Relaxed structures: Ge

Films of Ge with (001) faces were cut to different thicknesses. Hydrogen caps every broken bond. The in-plane lattice was held at the bulk's, and all atoms relaxed.

The (001) surface of Ge (Fd-3m), 5.7 Å film, hydrogen-capped, relaxed in PBEsol (GPAW):
8
Lattice="4.0207 0 0 0 4.0207 0 0 0 19.0665" pbc="T T F"
H 2.01 0.778 6.504
H 2.01 3.243 6.504
Ge 2.01 2.01 7.448
Ge 0 2.01 8.828
Ge 0 0 10.238
Ge 2.01 0 11.619
H 2.01 1.232 12.563
H 2.01 2.788 12.563

The (001) surface of Ge (Fd-3m), 5.7 Å film, hydrogen-capped, relaxed in PBE (CP2K):
8
Lattice="4.0799 0 0 0 4.0799 0 0 0 19.0665" pbc="T T F"
H 2.04 0.825 6.485
H 2.04 3.255 6.485
Ge 2.04 2.04 7.425
Ge 0 2.04 8.819
Ge 0 0 10.247
Ge 2.04 0 11.641
H 2.04 1.215 12.582
H 2.04 2.865 12.582

The (001) surface of Ge (Fd-3m), 7.1 Å film, hydrogen-capped, relaxed in PBEsol (GPAW):
9
Lattice="4.0207 0 0 0 4.0207 0 0 0 20.4882" pbc="T T F"
H 2.01 0.776 6.506
H 2.01 3.244 6.506
Ge 2.01 2.01 7.449
Ge 0 2.01 8.834
Ge 0 0 10.244
Ge 2.01 0 11.655
Ge 2.01 2.01 13.039
H 0.776 2.01 13.982
H 3.244 2.01 13.982

The (001) surface of Ge (Fd-3m), 7.1 Å film, hydrogen-capped, relaxed in PBE (CP2K):
9
Lattice="4.0799 0 0 0 4.0799 0 0 0 20.4882" pbc="T T F"
H 2.04 0.824 6.478
H 2.04 3.256 6.478
Ge 2.04 2.04 7.418
Ge 0 2.04 8.816
Ge 0 0 10.244
Ge 2.04 0 11.672
Ge 2.04 2.04 13.07
H 0.824 2.04 14.01
H 3.256 2.04 14.01

The (001) surface of Ge (Fd-3m), 8.5 Å film, hydrogen-capped, relaxed in PBEsol (GPAW):
10
Lattice="4.0207 0 0 0 4.0207 0 0 0 21.91" pbc="T T F"
H 2.01 0.776 6.508
H 2.01 3.244 6.508
Ge 2.01 2.01 7.451
Ge 0 2.01 8.836
Ge 0 0 10.25
Ge 2.01 0 11.66
Ge 2.01 2.01 13.074
Ge 0 2.01 14.459
H 0 0.776 15.402
H 0 3.244 15.402

The (001) surface of Ge (Fd-3m), 8.5 Å film, hydrogen-capped, relaxed in PBE (CP2K):
10
Lattice="4.0799 0 0 0 4.0799 0 0 0 21.91" pbc="T T F"
H 2.04 0.824 6.469
H 2.04 3.256 6.469
Ge 2.04 2.04 7.41
Ge 0 2.04 8.809
Ge 0 0 10.24
Ge 2.04 0 11.669
Ge 2.04 2.04 13.101
Ge 0 2.04 14.5
H 0 0.824 15.441
H 0 3.256 15.441

The (001) surface of Ge (Fd-3m), 10.0 Å film, hydrogen-capped, relaxed in PBEsol (GPAW):
11
Lattice="4.0207 0 0 0 4.0207 0 0 0 23.3317" pbc="T T F"
H 2.01 0.776 6.509
H 2.01 3.245 6.509
Ge 2.01 2.01 7.452
Ge 0 2.01 8.838
Ge 0 0 10.252
Ge 2.01 0 11.666
Ge 2.01 2.01 13.08
Ge 0 2.01 14.494
Ge 0 0 15.88
H 1.234 0 16.823
H 2.786 0 16.823

The (001) surface of Ge (Fd-3m), 10.0 Å film, hydrogen-capped, relaxed in PBE (CP2K):
11
Lattice="4.0799 0 0 0 4.0799 0 0 0 23.3317" pbc="T T F"
H 2.04 0.823 6.461
H 2.04 3.257 6.461
Ge 2.04 2.04 7.402
Ge 0 2.04 8.801
Ge 0 0 10.234
Ge 2.04 0 11.666
Ge 2.04 2.04 13.098
Ge 0 2.04 14.53
Ge 0 0 15.93
H 1.217 0 16.871
H 2.863 0 16.871
